Relaxed structures from a DFT study of C on Mo's site in MoS2 (R3m)

They can include metastable forms and reference structures, such as a clean host or a free molecule. Learned potentials proposed many of the starting structures, and made any amorphous part.

A periodic cell (CMo15S32, charge -2), relaxed in r2SCAN+rVV10:
48
Lattice="6.3508 -3.6667 -6.1949 0 7.3333 -6.1949 6.3508 3.6667 6.1949" pbc="T T T"
S 9.451 3.629 -7.755
S 4.777 0.843 -7.693
S 7.897 0.883 -7.708
S 6.326 3.639 -7.749
S 7.93 6.417 -7.712
S 11.022 6.36 -7.737
S 6.364 -2.132 -7.397
Mo 3.183 1.846 -6.189
Mo 6.328 1.832 -6.158
Mo 9.493 1.826 -6.182
Mo 11.046 4.546 -6.219
Mo 4.73 4.585 -6.222
Mo 7.889 4.564 -6.187
Mo 6.314 7.317 -6.182
Mo 4.767 -0.924 -6.058
Mo 7.952 -0.879 -6.077
Mo 9.49 7.313 -6.136
S 1.118 6.636 -5.104
S 3.126 3.721 -4.662
S 4.678 6.413 -4.66
S 4.737 0.963 -4.576
S 7.928 0.971 -4.588
S 6.296 3.682 -4.633
S 9.487 3.655 -4.639
S 7.889 6.388 -4.62
S 11.046 6.352 -4.626
S 6.403 -1.687 -4.457
S 4.784 -0.915 -1.594
S 3.172 1.911 -1.553
S 6.285 7.318 -1.577
S 9.546 7.291 -1.613
S 6.367 1.832 -1.517
S 9.566 1.813 -1.474
S 4.754 4.58 -1.538
S 7.946 4.563 -1.527
C 0.954 0.192 -0.441
Mo 3.173 0.001 -0.099
Mo 7.936 8.216 -0.096
Mo 7.95 2.743 0.045
Mo 4.768 2.753 0.021
Mo 6.341 5.505 -0.001
S 6.337 7.371 1.511
S 3.185 1.788 1.572
S 6.34 1.817 1.577
S 9.513 1.79 1.626
S 4.76 4.591 1.566
S 7.938 4.605 1.565
S 7.913 2.737 4.518

A periodic cell (CMo31S64, charge -2), relaxed in r2SCAN+rVV10:
96
Lattice="-12.7017 0 0 -6.3508 -11 0 -6.3508 -3.6667 12.3898" pbc="T T T"
Mo -11.094 -8.252 0.028
Mo -14.273 -8.239 0.005
Mo -9.517 -5.481 0.002
Mo -6.366 -5.497 0.028
Mo -4.802 -2.762 0
Mo -6.381 -0.004 0.005
Mo -3.199 -0.015 0.034
Mo -7.922 -8.252 0.12
Mo -17.447 -8.214 0.109
S -11.559 -0.689 1.088
S -3.198 -3.669 1.542
S -12.707 -3.629 1.512
S -9.569 -3.612 1.537
S -8.014 -0.91 1.536
S -15.856 -9.191 1.563
S -12.699 -9.169 1.564
S -9.53 -9.209 1.601
S -14.286 -6.401 1.552
S -11.109 -6.397 1.556
S -7.96 -6.375 1.604
S -4.756 -6.361 1.587
S -6.39 -3.649 1.557
S -1.646 -0.958 1.558
S -4.805 -0.933 1.558
S -6.302 -9.019 1.736
S -19.054 -10.998 4.627
S -15.889 -11.001 4.632
S -12.708 -10.998 4.628
S -9.531 -10.999 4.623
S -17.463 -8.243 4.634
S -14.297 -8.247 4.635
S -11.119 -8.246 4.63
S -7.944 -8.242 4.629
S -15.879 -5.498 4.64
S -12.708 -5.495 4.632
S -9.531 -5.495 4.63
S -6.355 -5.497 4.635
S -14.291 -2.748 4.628
S -11.118 -2.738 4.632
S -7.946 -2.749 4.634
S -4.765 -2.749 4.629
Mo -19.059 -12.829 6.189
Mo -15.882 -12.831 6.192
Mo -17.471 -10.079 6.188
Mo -14.297 -10.084 6.184
Mo -11.119 -10.082 6.182
Mo -7.944 -10.08 6.177
Mo -15.881 -7.331 6.197
Mo -12.708 -7.331 6.187
Mo -9.533 -7.327 6.186
Mo -6.356 -7.331 6.185
Mo -14.293 -4.577 6.192
Mo -11.119 -4.578 6.183
Mo -7.947 -4.58 6.19
Mo -4.767 -4.579 6.189
Mo -6.357 -1.832 6.182
Mo -3.177 -1.829 6.181
S -19.061 -10.994 7.74
S -15.882 -10.997 7.744
S -12.707 -11.002 7.74
S -9.53 -10.994 7.735
S -14.291 -8.254 7.744
S -17.472 -8.248 7.747
S -11.119 -8.25 7.741
S -7.946 -8.248 7.739
S -15.882 -5.495 7.748
S -12.701 -5.498 7.743
S -9.534 -5.496 7.745
S -6.36 -5.499 7.744
S -14.295 -2.742 7.745
S -11.118 -2.747 7.745
S -7.941 -2.748 7.748
S -4.767 -2.74 7.738
S -17.478 -4.583 10.721
S -22.221 -12.752 10.827
S -20.638 -10.079 10.84
S -15.856 -7.359 10.783
S -12.722 -7.351 10.836
S -9.574 -7.351 10.829
S -19.102 -7.342 10.81
S -14.263 -4.58 10.797
S -8.013 -4.633 10.829
S -19.028 -12.828 10.855
S -15.828 -12.846 10.896
S -17.447 -10.094 10.852
S -14.27 -10.146 10.883
S -11.148 -10.117 10.866
S -11.125 -4.579 10.861
S -12.688 -13.142 11.188
C -24.435 -14.464 11.951
Mo -17.465 -6.439 12.299
Mo -15.869 -3.658 12.295
Mo -19.051 -9.158 12.381
Mo -9.549 -9.168 12.388
Mo -14.314 -6.409 12.369
Mo -7.982 -6.439 12.365

A periodic cell (CMo15S32, charge -2), relaxed in r2SCAN+rVV10:
48
Lattice="6.3508 -3.6667 -6.1949 0 7.3333 -6.1949 6.3508 3.6667 6.1949" pbc="T T T"
S 9.517 3.673 -7.753
S 4.776 0.868 -7.719
S 6.344 3.674 -7.746
S 7.984 6.423 -7.716
Mo 3.185 1.846 -6.191
Mo 6.353 1.831 -6.193
Mo 9.513 1.84 -6.201
Mo 4.744 4.59 -6.199
Mo 7.94 4.58 -6.185
Mo 6.358 7.314 -6.185
Mo 4.797 -0.915 -6.083
Mo 9.525 7.299 -6.068
S 1.389 6.531 -4.804
S 6.395 -1.805 -4.654
S 7.944 0.928 -4.629
S 4.769 0.956 -4.608
S 9.518 3.649 -4.623
S 3.15 3.699 -4.641
S 6.334 3.672 -4.646
S 4.719 6.419 -4.645
S 7.903 6.387 -4.593
S 11.094 6.363 -4.632
S 4.762 -0.904 -1.557
S 3.212 1.854 -1.556
S 1.581 4.595 -1.568
S 9.518 7.335 -1.565
S 6.386 1.828 -1.523
S 9.554 1.807 -1.458
S 4.769 4.585 -1.541
S 7.953 4.557 -1.523
S 6.347 7.307 -1.547
Mo 3.166 0.034 -0.013
Mo 1.632 2.775 0.01
Mo 4.781 2.752 0.009
Mo 6.359 5.49 0.008
Mo 4.76 8.201 0.019
Mo 7.916 8.248 -0.009
Mo 7.954 2.738 0.051
S 3.181 1.83 1.551
S 6.345 1.816 1.573
S 9.553 1.823 1.633
S 4.76 4.588 1.559
S 7.953 4.592 1.576
S 6.36 7.335 1.554
S 7.859 2.797 4.584
S 6.366 5.387 4.65
S 4.874 2.791 4.659
C 6.361 3.665 4.856

A periodic cell (CMo31S64, charge -2), relaxed in r2SCAN+rVV10:
96
Lattice="-12.7017 0 0 -6.3508 -11 0 -6.3508 -3.6667 12.3898" pbc="T T T"
Mo -14.29 -8.249 0.047
Mo -12.707 -5.507 0.044
Mo -9.526 -5.497 0.02
Mo -6.355 -5.506 0.015
Mo -3.185 -5.498 0.008
Mo -7.949 -2.751 0.016
Mo -4.762 -2.75 0.017
Mo -6.356 -0.007 0.019
Mo -15.876 -10.99 0.074
Mo -9.537 -10.997 0.095
Mo -11.121 -8.251 0.061
Mo -17.455 -8.239 0.066
Mo -7.947 -8.245 0.096
Mo -14.293 -2.771 0.06
Mo -11.123 -2.766 0.069
S -6.346 -9.17 1.525
S -11.132 -0.913 1.538
S -1.581 -0.923 1.531
S -15.893 -9.171 1.605
S -12.712 -9.184 1.596
S -9.519 -9.175 1.633
S -14.308 -6.409 1.587
S -11.11 -6.407 1.598
S -7.944 -6.395 1.593
S -4.761 -6.402 1.58
S -12.709 -3.659 1.6
S -9.523 -3.67 1.586
S -6.354 -3.668 1.559
S -3.185 -3.679 1.579
S -7.939 -0.927 1.584
S -4.784 -0.928 1.591
S -19.054 -11.003 4.625
S -15.881 -11.004 4.628
S -12.705 -11 4.633
S -9.526 -11.005 4.628
S -17.469 -8.253 4.631
S -14.291 -8.251 4.643
S -11.119 -8.25 4.641
S -7.938 -8.252 4.629
S -15.876 -5.504 4.638
S -12.704 -5.503 4.644
S -9.532 -5.503 4.635
S -6.352 -5.506 4.634
S -14.292 -2.751 4.631
S -11.115 -2.752 4.629
S -7.943 -2.752 4.631
S -4.762 -2.752 4.633
Mo -17.467 -10.088 6.185
Mo -14.295 -10.088 6.191
Mo -11.115 -10.088 6.189
Mo -7.94 -10.087 6.184
Mo -15.883 -7.336 6.194
Mo -12.706 -7.335 6.199
Mo -9.527 -7.335 6.19
Mo -6.353 -7.34 6.189
Mo -14.294 -4.583 6.194
Mo -11.116 -4.582 6.193
Mo -7.942 -4.585 6.185
Mo -4.766 -4.586 6.187
Mo -12.703 -1.835 6.185
Mo -9.533 -1.833 6.186
Mo -6.354 -1.835 6.184
Mo -3.175 -1.833 6.187
S -19.055 -11.002 7.741
S -15.883 -11.005 7.746
S -12.703 -11.006 7.741
S -9.526 -11.002 7.743
S -17.47 -8.257 7.746
S -11.113 -8.255 7.748
S -7.94 -8.256 7.744
S -15.884 -5.5 7.746
S -9.524 -5.501 7.744
S -6.354 -5.501 7.742
S -7.942 -2.752 7.741
S -4.768 -2.752 7.741
S -14.29 -2.747 7.746
S -11.116 -2.748 7.746
S -14.295 -8.256 7.752
S -12.703 -5.498 7.753
S -12.708 -12.942 10.813
S -12.707 -7.335 10.85
S -17.567 -4.533 10.841
S -7.848 -4.53 10.822
S -22.218 -12.83 10.891
S -19.047 -12.826 10.882
S -15.886 -12.832 10.912
S -20.635 -10.092 10.871
S -17.472 -10.099 10.884
S -14.289 -10.125 10.871
S -11.126 -10.108 10.853
S -19.053 -7.354 10.887
S -15.903 -7.322 10.859
S -9.513 -7.317 10.854
S -14.32 -4.574 10.863
S -11.081 -4.568 10.874
C -6.363 -3.661 10.939

A periodic cell (CMo15S32, charge -2), relaxed in r2SCAN+rVV10:
48
Lattice="6.3508 -3.6667 -6.1949 0 7.3333 -6.1949 6.3508 3.6667 6.1949" pbc="T T T"
C 6.351 3.675 -10.977
S 4.772 0.944 -7.762
S 7.933 0.942 -7.76
S 3.198 3.657 -7.766
S 4.777 6.404 -7.757
S 7.925 6.402 -7.759
S 6.354 -1.806 -7.712
S 6.352 3.668 -7.717
S 1.586 6.414 -7.708
S 11.111 6.408 -7.713
Mo 3.188 1.838 -6.191
Mo 6.352 1.828 -6.177
Mo 9.516 1.839 -6.189
Mo 4.759 4.582 -6.184
Mo 7.945 4.581 -6.183
Mo 6.353 7.323 -6.186
S 6.351 -1.934 -4.633
S 4.768 0.89 -4.636
S 7.936 0.891 -4.634
S 3.157 3.675 -4.64
S 6.351 3.671 -4.622
S 9.546 3.676 -4.638
S 4.736 6.43 -4.647
S 7.969 6.43 -4.646
S 1.49 6.464 -4.648
S 11.212 6.463 -4.648
S 3.171 1.835 -1.592
S 6.352 1.815 -1.568
S 9.534 1.834 -1.595
S 4.755 4.592 -1.571
S 7.95 4.592 -1.572
S 3.155 7.323 -1.569
S 6.352 7.339 -1.582
Mo 3.19 0.011 -0.061
Mo 9.513 0.008 -0.064
Mo 1.601 2.766 -0.055
Mo 11.106 2.767 -0.06
Mo 4.751 8.228 -0.051
Mo 7.952 8.23 -0.053
Mo 4.771 2.751 -0.028
Mo 7.935 2.751 -0.03
Mo 6.352 5.498 -0.021
S 3.196 1.839 1.52
S 6.354 1.842 1.538
S 9.511 1.838 1.515
S 4.772 4.578 1.535
S 7.933 4.577 1.533
S 6.353 7.321 1.518

A periodic cell (CMo31S64, charge -2), relaxed in r2SCAN+rVV10:
96
Lattice="-12.7017 0 0 -6.3508 -11 0 -6.3508 -3.6667 12.3898" pbc="T T T"
C -19.05 -10.994 1.425
S -15.869 -9.165 1.507
S -12.702 -9.165 1.526
S -9.535 -9.165 1.508
S -14.289 -6.419 1.529
S -11.115 -6.419 1.527
S -7.931 -6.443 1.54
S -4.774 -6.441 1.539
S -12.702 -3.679 1.512
S -6.351 -3.665 1.545
S -9.544 -3.646 1.54
S -3.157 -3.645 1.536
S -7.967 -0.912 1.535
S -4.733 -0.909 1.532
S -6.353 -9.272 1.569
S -11.209 -0.866 1.558
S -1.492 -0.863 1.558
S -15.883 -11 4.64
S -12.701 -11.001 4.63
S -9.52 -10.999 4.64
S -17.466 -8.256 4.64
S -14.29 -8.25 4.628
S -11.111 -8.25 4.628
S -7.937 -8.255 4.64
S -15.878 -5.499 4.629
S -12.701 -5.498 4.628
S -9.524 -5.5 4.63
S -6.351 -5.501 4.636
S -14.285 -2.746 4.64
S -11.117 -2.746 4.64
S -7.939 -2.749 4.637
S -4.762 -2.749 4.636
S -19.052 -11.001 4.663
Mo -17.464 -10.083 6.204
Mo -14.288 -10.083 6.185
Mo -11.116 -10.083 6.186
Mo -7.94 -10.082 6.204
Mo -15.877 -7.33 6.186
Mo -12.702 -7.333 6.182
Mo -9.527 -7.331 6.187
Mo -6.351 -7.332 6.192
Mo -14.292 -4.585 6.185
Mo -11.113 -4.584 6.186
Mo -7.94 -4.583 6.19
Mo -4.762 -4.584 6.189
Mo -12.702 -1.835 6.205
Mo -9.526 -1.834 6.194
Mo -6.352 -1.832 6.19
Mo -3.176 -1.834 6.193
S -12.702 -11 7.747
S -14.288 -8.248 7.74
S -11.117 -8.248 7.741
S -15.879 -5.499 7.749
S -12.702 -5.502 7.74
S -9.525 -5.499 7.748
S -6.351 -5.496 7.75
S -7.935 -2.752 7.75
S -4.767 -2.752 7.749
S -19.053 -11 7.764
S -15.869 -11 7.751
S -9.535 -11.001 7.75
S -17.461 -8.243 7.75
S -7.942 -8.242 7.75
S -14.294 -2.757 7.75
S -11.109 -2.757 7.752
S -22.232 -12.835 10.794
S -19.052 -12.846 10.819
S -15.873 -12.834 10.794
S -20.652 -10.075 10.82
S -17.454 -10.077 10.819
S -14.291 -10.07 10.812
S -11.114 -10.069 10.814
S -19.051 -7.333 10.799
S -15.868 -7.339 10.811
S -12.7 -7.333 10.831
S -9.532 -7.337 10.814
S -14.279 -4.591 10.811
S -11.121 -4.588 10.812
S -12.702 -12.827 10.866
S -17.47 -4.584 10.863
S -7.929 -4.581 10.86
Mo -14.299 -11.907 12.322
Mo -11.105 -11.907 12.321
Mo -17.466 -6.43 12.325
Mo -7.935 -6.429 12.327
Mo -15.868 -3.663 12.317
Mo -9.534 -3.66 12.318
Mo -20.636 -11.913 12.358
Mo -17.47 -11.914 12.36
Mo -19.054 -9.174 12.363
Mo -15.864 -9.157 12.386
Mo -12.705 -9.166 12.379
Mo -9.541 -9.158 12.388
Mo -14.293 -6.419 12.377
Mo -11.113 -6.417 12.376
Mo -12.703 -3.681 12.385

A periodic cell (CMo15S32, charge -1, atomic moments summing to 0.8 μB), relaxed in r2SCAN+rVV10:
48
Lattice="6.3508 -3.6667 -6.1949 0 7.3333 -6.1949 6.3508 3.6667 6.1949" pbc="T T T"
S 7.943 1.032 -7.776
S 3.221 3.66 -7.788
S 6.331 -1.696 -7.748
S 4.773 0.98 -7.742
S 6.393 3.737 -7.749
S 9.572 3.762 -7.738
Mo 4.766 -0.824 -6.167
Mo 7.914 -0.825 -6.242
Mo 3.185 1.879 -6.192
Mo 6.36 1.912 -6.195
Mo 9.537 1.891 -6.205
Mo 4.766 4.629 -6.228
Mo 7.97 4.638 -6.176
Mo 11.129 4.581 -6.104
C 12.417 6.4 -5.729
S 1.317 6.54 -4.953
S 6.363 -1.694 -4.662
S 7.949 0.982 -4.655
S 3.169 3.733 -4.665
S 4.687 6.468 -4.702
S 4.772 1.016 -4.622
S 6.346 3.742 -4.643
S 9.517 3.672 -4.599
S 7.92 6.46 -4.606
S 11.115 6.425 -4.515
S 8.036 9.978 -1.721
S 4.801 -0.889 -1.611
S 6.367 1.843 -1.56
S 3.127 1.887 -1.622
S 4.756 4.607 -1.576
S 6.317 7.338 -1.57
S 8.011 -0.866 -1.523
S 9.571 1.85 -1.513
S 7.952 4.591 -1.548
S 11.59 -0.614 -1.079
Mo 3.153 0.012 -0.141
Mo 7.957 8.219 -0.101
Mo 6.351 0.014 -0.005
Mo 4.739 2.76 -0.044
Mo 7.948 2.764 0.007
Mo 6.348 5.496 -0.009
Mo 9.533 0.059 0.089
S 3.123 1.827 1.467
S 6.317 1.852 1.531
S 4.751 4.575 1.53
S 9.544 1.908 1.588
S 7.939 4.597 1.552
S 6.422 7.29 1.567

A periodic cell (CMo31S64, charge -1, atomic moments summing to 0.8 μB), relaxed in r2SCAN+rVV10:
96
Lattice="-12.7017 0 0 -6.3508 -11 0 -6.3508 -3.6667 12.3898" pbc="T T T"
Mo -11.114 -8.273 0.003
Mo -7.942 -8.205 0.024
Mo -9.525 -5.495 -0.001
Mo -4.736 -2.747 0.014
Mo -9.521 -10.977 0.09
Mo -14.28 -2.788 0.093
C -12.998 -0.975 0.467
S -11.401 -0.832 1.246
S -15.936 -9.221 1.476
S -12.735 -9.189 1.536
S -14.307 -6.463 1.531
S -11.119 -6.441 1.547
S -4.756 -6.403 1.533
S -9.539 -3.642 1.531
S -8.015 -0.914 1.499
S -9.52 -9.13 1.586
S -6.355 -9.077 1.551
S -7.938 -6.366 1.565
S -12.645 -3.75 1.567
S -3.184 -3.709 1.588
S -6.355 -3.647 1.551
S -4.783 -0.924 1.587
S -1.588 -0.942 1.682
S -19.049 -10.993 4.639
S -15.884 -10.999 4.635
S -12.705 -11 4.63
S -9.526 -11 4.635
S -17.464 -8.248 4.631
S -14.292 -8.249 4.629
S -11.116 -8.247 4.628
S -7.938 -8.247 4.628
S -15.876 -5.499 4.633
S -12.703 -5.497 4.63
S -9.529 -5.496 4.626
S -6.345 -5.498 4.628
S -14.289 -2.749 4.641
S -11.115 -2.739 4.634
S -7.939 -2.741 4.631
S -4.763 -2.749 4.639
Mo -19.053 -12.828 6.193
Mo -15.877 -12.83 6.192
Mo -12.703 -12.83 6.19
Mo -17.465 -10.077 6.193
Mo -14.291 -10.081 6.184
Mo -11.119 -10.079 6.182
Mo -7.939 -10.078 6.186
Mo -15.877 -7.331 6.186
Mo -12.702 -7.33 6.182
Mo -9.527 -7.328 6.181
Mo -6.352 -7.33 6.183
Mo -14.288 -4.583 6.187
Mo -11.114 -4.576 6.182
Mo -7.938 -4.579 6.177
Mo -4.762 -4.583 6.19
Mo -3.179 -1.832 6.192
S -19.055 -10.993 7.747
S -15.875 -10.996 7.747
S -12.702 -10.996 7.743
S -9.531 -10.993 7.74
S -17.467 -8.241 7.745
S -14.286 -8.248 7.739
S -11.114 -8.245 7.737
S -7.942 -8.244 7.737
S -15.872 -5.5 7.741
S -12.696 -5.497 7.739
S -9.523 -5.492 7.735
S -6.357 -5.497 7.74
S -7.937 -2.753 7.745
S -14.291 -2.75 7.746
S -11.114 -2.748 7.744
S -4.767 -2.75 7.748
S -17.373 -4.722 10.669
S -19.047 -12.863 10.831
S -22.277 -12.828 10.778
S -12.717 -12.76 10.841
S -20.65 -10.104 10.816
S -17.459 -10.114 10.836
S -14.288 -10.066 10.842
S -11.114 -10.039 10.822
S -19.084 -7.365 10.826
S -15.839 -7.381 10.8
S -12.668 -7.316 10.831
S -9.478 -7.284 10.847
S -14.253 -4.603 10.79
S -15.842 -12.857 10.872
S -11.04 -4.575 10.867
S -7.474 -4.326 11.315
Mo -17.449 -6.482 12.292
Mo -15.909 -3.702 12.254
Mo -20.668 -11.95 12.356
Mo -11.152 -11.882 12.353
Mo -19.059 -9.211 12.379
Mo -9.517 -9.154 12.377
Mo -12.697 -9.137 12.386
Mo -14.288 -6.422 12.361
Mo -12.702 -3.692 12.387

A periodic cell (CMo15S32, charge -1, atomic moments summing to 0.8 μB), relaxed in r2SCAN+rVV10:
48
Lattice="6.3508 -3.6667 -6.1949 0 7.3333 -6.1949 6.3508 3.6667 6.1949" pbc="T T T"
S 4.758 0.936 -7.723
S 7.896 0.866 -7.705
S 3.198 3.661 -7.731
S 6.341 3.666 -7.74
S 4.732 6.423 -7.701
S 1.52 6.415 -7.582
Mo 3.176 1.844 -6.17
Mo 6.342 1.847 -6.162
Mo 9.5 1.845 -6.194
Mo 1.603 4.526 -6.159
Mo 4.774 4.582 -6.166
Mo 7.952 4.601 -6.22
Mo 6.359 7.327 -6.178
Mo 7.885 -0.898 -6.065
Mo 4.683 -0.842 -6.115
Mo 3.179 7.285 -6.091
S 11.688 6.722 -5.233
S 9.56 3.73 -4.679
S 8.028 6.435 -4.678
S 4.75 0.978 -4.579
S 7.932 0.983 -4.581
S 3.198 3.649 -4.602
S 6.387 3.695 -4.633
S 1.656 6.336 -4.566
S 4.81 6.393 -4.59
S 6.272 -1.684 -4.519
S 7.912 -0.89 -1.585
S 9.491 1.916 -1.557
S 3.151 7.307 -1.6
S 6.39 7.3 -1.561
S 6.299 1.839 -1.512
S 4.734 4.554 -1.524
S 7.916 4.588 -1.525
S 3.092 1.8 -1.441
S 12.598 1.64 -1.308
C 12.09 0.037 -0.67
Mo 9.538 0.044 -0.099
Mo 4.782 8.237 -0.089
Mo 7.905 2.755 0.026
Mo 6.324 5.496 0.017
Mo 4.718 2.74 0.056
S 3.134 1.814 1.636
S 6.335 1.819 1.584
S 9.501 1.803 1.57
S 4.724 4.6 1.575
S 7.917 4.589 1.577
S 6.313 7.354 1.552
S 4.717 2.746 4.448

A periodic cell (CMo15S32, charge -1, atomic moments summing to 0.8 μB), relaxed in r2SCAN+rVV10:
48
Lattice="6.3508 -3.6667 -6.1949 0 7.3333 -6.1949 6.3508 3.6667 6.1949" pbc="T T T"
S 4.771 0.925 -7.724
S 7.917 0.863 -7.695
S 3.191 3.66 -7.722
S 6.346 3.665 -7.728
S 4.705 6.419 -7.686
Mo 3.189 1.832 -6.165
Mo 6.354 1.836 -6.158
Mo 9.52 1.843 -6.182
Mo 4.769 4.577 -6.154
Mo 7.971 4.596 -6.212
Mo 6.358 7.309 -6.179
Mo 4.702 -0.874 -6.129
Mo 7.911 -0.904 -6.054
Mo 3.175 7.291 -6.053
S 11.751 6.774 -5.329
S 9.583 3.736 -4.668
S 8.031 6.422 -4.667
S 4.76 0.951 -4.582
S 7.946 0.983 -4.576
S 3.202 3.634 -4.585
S 6.395 3.688 -4.633
S 4.814 6.387 -4.578
S 6.311 -1.715 -4.533
S 1.664 6.317 -4.532
S 7.934 -0.897 -1.572
S 3.181 7.31 -1.583
S 6.398 7.27 -1.552
S 6.312 1.826 -1.506
S 9.506 1.889 -1.544
S 4.747 4.544 -1.511
S 7.933 4.569 -1.516
S 3.114 1.792 -1.424
S 12.642 1.649 -1.342
S 7.746 10.114 -1.343
Mo 9.552 0.044 -0.071
Mo 4.822 8.23 -0.079
Mo 7.926 2.737 0.034
Mo 6.342 5.478 0.03
Mo 4.736 2.728 0.067
Mo 7.944 8.161 0.062
S 6.353 1.799 1.584
S 9.524 1.795 1.582
S 4.742 4.589 1.585
S 7.937 4.572 1.587
S 6.319 7.333 1.579
S 3.154 1.818 1.657
S 4.787 2.754 4.454
C 6.146 3.54 5.393

A periodic cell (CMo15S32, charge +1, net moment 1 μB), relaxed in HSE06:
48
Lattice="6.3508 -3.6667 -6.1949 0 7.3333 -6.1949 6.3508 3.6667 6.1949" pbc="T T T"
C 6.532 3.563 -11.512
S 4.771 0.991 -7.801
S 3.129 3.731 -7.705
S 6.316 3.699 -7.735
S 4.683 6.43 -7.713
S 0.878 6.824 -6.957
Mo 6.355 1.843 -6.229
Mo 4.735 4.61 -6.183
Mo 7.948 4.587 -6.234
Mo 1.553 4.573 -6.125
Mo 3.165 7.367 -6.13
S 6.416 -1.989 -4.807
S 11.293 6.444 -4.803
S 4.791 0.867 -4.713
S 7.942 0.926 -4.694
S 6.359 3.677 -4.683
S 9.527 3.668 -4.688
S 8.007 6.427 -4.724
S 3.18 3.641 -4.633
S 4.78 6.442 -4.637
S 1.582 6.421 -4.452
S 9.559 1.824 -1.663
S 7.894 -0.941 -1.601
S 3.181 1.797 -1.562
S 6.362 1.805 -1.583
S 0.054 1.938 -1.606
S 1.604 4.622 -1.579
S 4.778 4.576 -1.568
S 7.969 4.592 -1.586
S 3.164 7.308 -1.585
S 6.387 7.343 -1.556
S 4.718 10 -1.605
Mo 9.541 -0.044 -0.15
Mo 7.981 2.732 -0.085
Mo 1.646 2.788 -0.062
Mo 11.162 2.769 -0.146
Mo 4.76 8.185 -0.059
Mo 6.356 -0.011 -0.021
Mo 4.785 2.733 -0.043
Mo 3.189 5.5 -0.03
Mo 6.378 5.48 -0.038
Mo 9.536 5.501 -0.022
S 9.602 1.795 1.387
S 6.41 1.835 1.482
S 3.211 1.881 1.523
S 7.966 4.537 1.49
S 4.789 4.564 1.495
S 6.327 7.275 1.525

A periodic cell (CMo15S32), relaxed in HSE06:
48
Lattice="6.3508 -3.6667 -6.1949 0 7.3333 -6.1949 6.3508 3.6667 6.1949" pbc="T T T"
C 6.523 3.568 -11.54
S 4.773 1 -7.803
S 3.11 3.74 -7.701
S 6.311 3.699 -7.735
S 0.882 6.822 -6.981
Mo 3.187 1.84 -6.216
Mo 6.357 1.845 -6.229
Mo 4.727 4.611 -6.188
Mo 7.945 4.583 -6.234
S 6.42 -1.988 -4.826
S 11.298 6.436 -4.823
S 4.793 0.87 -4.717
S 7.94 0.932 -4.679
S 6.351 3.68 -4.686
S 9.522 3.664 -4.68
S 4.767 6.447 -4.651
S 8.008 6.424 -4.729
S 3.167 3.652 -4.642
S 1.559 6.434 -4.46
S 9.57 1.817 -1.664
S 7.888 -0.948 -1.603
S 3.189 1.811 -1.561
S 6.365 1.805 -1.58
S 0.067 1.942 -1.604
S 1.607 4.62 -1.579
S 4.779 4.576 -1.559
S 7.972 4.591 -1.582
S 3.171 7.307 -1.579
S 6.386 7.328 -1.561
S 4.726 9.99 -1.604
S 4.666 -0.892 -1.506
Mo 9.545 -0.063 -0.161
Mo 11.175 2.776 -0.155
Mo 7.99 2.727 -0.086
Mo 6.354 -0.012 -0.022
Mo 4.795 2.734 -0.034
Mo 1.674 2.791 -0.047
Mo 3.182 5.502 -0.024
Mo 6.383 5.472 -0.029
Mo 4.785 8.152 -0.041
Mo 3.141 0.073 0.073
Mo 7.857 8.241 0.075
S 9.619 1.784 1.373
S 6.421 1.833 1.483
S 3.22 1.898 1.543
S 7.976 4.53 1.491
S 4.79 4.564 1.502
S 6.322 7.255 1.547

A periodic cell (CMo15S32, charge -1, net moment 1 μB), relaxed in HSE06:
48
Lattice="6.3508 -3.6667 -6.1949 0 7.3333 -6.1949 6.3508 3.6667 6.1949" pbc="T T T"
S 4.783 0.866 -7.678
S 7.931 0.926 -7.705
S 6.351 3.666 -7.71
S 9.508 3.658 -7.703
S 7.992 6.417 -7.669
Mo 3.181 1.842 -6.183
Mo 6.348 1.837 -6.16
Mo 9.515 1.832 -6.164
Mo 4.727 4.599 -6.212
Mo 7.933 4.576 -6.156
Mo 6.344 7.311 -6.179
Mo 4.79 -0.9 -6.056
Mo 8.004 -0.874 -6.129
Mo 9.523 7.29 -6.056
S 0.953 6.774 -5.336
S 3.119 3.732 -4.687
S 6.305 3.689 -4.654
S 4.673 6.425 -4.686
S 6.391 -1.708 -4.558
S 4.757 0.984 -4.596
S 7.942 0.954 -4.604
S 9.499 3.634 -4.606
S 11.031 6.312 -4.556
S 7.887 6.385 -4.597
S 4.766 -0.896 -1.555
S 9.517 7.31 -1.565
S 6.39 1.826 -1.487
S 3.197 1.893 -1.526
S 7.954 4.542 -1.493
S 4.769 4.568 -1.496
S 6.301 7.267 -1.534
S 9.588 1.792 -1.406
S 0.061 1.645 -1.322
S 4.96 10.115 -1.323
Mo 3.152 0.049 -0.072
Mo 7.877 8.228 -0.079
Mo 4.779 2.736 0.035
Mo 6.363 5.475 0.031
Mo 7.967 2.728 0.067
Mo 4.76 8.156 0.06
S 3.18 1.798 1.565
S 6.352 1.798 1.567
S 9.548 1.818 1.638
S 4.766 4.573 1.567
S 7.962 4.588 1.568
S 6.382 7.33 1.56
S 7.911 2.757 4.479
C 6.556 3.54 5.407
